BeTiIrGa (F-43m)

BeTiIrGa was derived from MgTiIrGa (F-43m) by replacing Mg by Be.

Our DFT code relaxed the cell in HSE06, with our DFT code's soft PAW datasets, plane waves to 420 eV, Gaussian smearing of 0.02 eV. A copy was also relaxed with r2SCAN (our DFT code), the machine-learned potential PET-OMAD-S and SCAN (GPAW).

Computing times, on virtual CPUs of a shared AMD EPYC server
Method | k-points | One run
HSE06 (our DFT code) | 9×9×9 | 20 s on 4 CPUs
r2SCAN (our DFT code) | 9×9×9 | 17 s on 1 CPU
SCAN (GPAW) | 9×9×9 | not given
r2SCAN0 (our DFT code) | 5×5×5 | 44 s on 1 CPU
PET-OMAD-S | n/a | under 1 s on 1 CPU
PBEsol+DMFT (w2dynamics) | 18×18×18 | not given
One run is the wall time to compute the 4-atom cell from scratch, at fixed geometry with those k-points, plus any analysis of its bands, orbitals and charges, which differs between methods. DMFT's k-points and times are for primitive cells, which can have fewer atoms, and one run covers its bands and all the iterations of its loop.

A machine-learned potential finds that this structure, once disturbed, distorts and gains at least 19 meV per atom. Spin-orbit coupling is left out of the properties listed below, though the crystal holds Ir.

The crystal is cubic (F-43m). Its primitive cell in JSON:
{"lattice_angstrom": [[0.0, 2.9795, 2.9795], [2.9795, 0.0, 2.9795], [2.9795, 2.9795, 0.0]], "species": ["Be", "Ti", "Ga", "Ir"], "fractional": [[0.0, 0.0, 0.0], [0.75, 0.75, 0.75], [0.25, 0.25, 0.25], [0.5, 0.5, 0.5]]}

Property | HSE06 | r2SCAN | PET-OMAD-S | SCAN
Band gap (eV) | 1.17 | 0.85 | n/a | 0.84
Formation energy (eV/atom) | −0.644 | −0.572 | −0.484 | −0.682
Volume per atom (Å³) | 13.23 | 13.31 | 13.18 | 13.14
Harmonic-mean electron mass (m_e) | 3.221 | 3.360 | n/a | 3.255
Harmonic-mean hole mass (m_e) | 0.47 | 0.51 | n/a | 0.50

In HSE06 the gap is indirect. r2SCAN0 typically makes a semiconductor's gap 0.7 eV too wide. The hybrid r2SCAN0 in our DFT code disagrees on the band gap, giving 1.90 eV. HLE16 in the program VASP disagrees on the harmonic-mean electron mass, giving 1.852 m_e. Dynamical mean-field theory (PBEsol+DMFT in w2dynamics; U = 3.7 eV and J = 0.57 eV on Ti d) describes the paramagnet at 600 K. Such results depend on U and J, and a gap is typically 0.6 eV off. The paramagnet is an insulator, whose states are 54% Ti d just below the gap and 61% just above. It has a gap of about 0.8 eV and no large unscreened d moment.

At 0 K, PET-OMAD-S finds it unstable against strain.